Monoclinic Sr2Ba3CdPb2Te8 from first principles

Sr2Ba3CdPb2Te8 was derived from SrCa2PbTe4 (P2/m) by replacing Ca by Ba, then replacing 25% of the Ba by Cd in an ordered pattern.

The geometry is from r2SCAN (VASP, 520 eV cutoff) under symmetry constraints. Single-point runs followed with the hybrid HSE06 (VASP). Values from PBEsol (Quantum ESPRESSO) follow a separate relaxation.

Computing times, on virtual CPUs of a shared Intel Xeon server
Method | k-points | One run
r2SCAN (VASP) | 3×3×3 | not given
r2SCAN (GPAW) | 3×3×3 | 47 min on 8 CPUs
PBEsol (Quantum ESPRESSO) | 3×3×3 | not given
r2SCAN+rVV10 (VASP) | 3×3×3 | not given
OFR2 (VASP) | 3×3×3 | not given
HSE06 (VASP) | 2×2×2 | not given
One run is the wall time to compute the 16-atom cell from scratch, at fixed geometry with those k-points, plus any analysis of its bands, orbitals and charges, which differs between methods.

A machine-learned potential finds that this structure, once disturbed, distorts and gains at least 30 meV per atom. Spin-orbit coupling is left out of the properties listed below, though the crystal holds Pb and Te.

The crystal is monoclinic (C2/m). Its primitive cell in extended XYZ format, in Å:
16
Lattice="2.7878 4.7644 -7.7973 2.7878 -4.7644 -7.7973 -5.49 0 -7.7792" pbc="T T T"
Cd 1.394 -2.382 -3.899
Ba 1.394 2.382 -3.899
Ba -2.745 0 -3.89
Ba 0.043 0 -11.687
Sr 0 0 0
Sr 2.788 0 -7.797
Te -0.006 0.159 -17.52
Te -2.794 -0.159 -9.722
Te 0.092 -0.159 -5.854
Te 2.879 0.159 -13.651
Te -1.37 -2.382 -13.712
Te -1.316 2.382 -13.744
Te 1.401 -2.382 -9.63
Te 1.456 2.382 -9.662
Pb -1.351 2.382 -7.788
Pb -1.351 -2.382 -7.788

Method | Band gap (eV) | Formation energy (eV/atom) | Volume per atom (Å³) | Harmonic-mean electron mass (m_e)
r2SCAN | 0.66 | −1.421 | 38.41 | 0.183
HSE06 | 0.87 | n/a | n/a | n/a
PBEsol | 0.30 | −1.162 | 36.67 | 0.156

In r2SCAN the gap is nearly direct in this ordered cell; the valence edge is mainly Te p; the conduction edge is mainly Cd s and Pb p.

At 0 K, the machine-learned potential SevenNet-l3i5 finds it unstable, with imaginary vibration at the zone centre (down to 55i cm⁻¹).